Tetragonal Fe2Pt3Mn3 from first principles

Fe2Pt3Mn3 was derived from Fe2Pt3Ni3 (P4mm; itself made from Ni3Fe by substitution) by replacing Ni by Mn.

How was it computed?
Structure relaxed by PBEsol in the program VASP. Relaxed separately: the machine-learned potential MACE-MPA-0.

Computing times, on virtual CPUs of a shared server
Method | k-points | One run
PBEsol (VASP) | 10×10×5 | 5.4 min on 12 CPUs
MACE-MPA-0 | n/a | under 1 s on 1 CPU
One run is the wall time to compute the 8-atom cell from scratch, at fixed geometry with those k-points, plus any analysis of its bands, orbitals and charges, which differs between methods.

The formation energy's elemental references include antiferromagnetic fcc Mn. The spins were started parallel, and another order may lie lower.

What does the calculation predict?
Property | Method and value
Formation energy (eV/atom) | MACE-MPA-0 gives −0.102
Volume per atom (Å³) | MACE-MPA-0 gives 13.60
Bulk modulus (GPa) | MACE-MPA-0 gives 110

What is known of its stability?
At 0 K, MACE-MPA-0 finds no imaginary vibration in a supercell of 32 atoms.

Where are the atoms?
data_Fe2Pt3Mn3
_symmetry_space_group_name_H-M 'P4mm'
_symmetry_Int_Tables_number 99
_cell_length_a 3.691
_cell_length_b 3.691
_cell_length_c 7.385
_cell_angle_alpha 90
_cell_angle_beta 90
_cell_angle_gamma 90
loop_
_atom_site_label
_atom_site_fract_x
_atom_site_fract_y
_atom_site_fract_z
Fe1 0 0 0.9844
Fe2 0 0 0.5163
Mn1 0.5 0.5 0.9817
Mn2 0 0.5 0.7595
Pt1 0 0.5 0.2392
Pt2 0.5 0.5 0.5201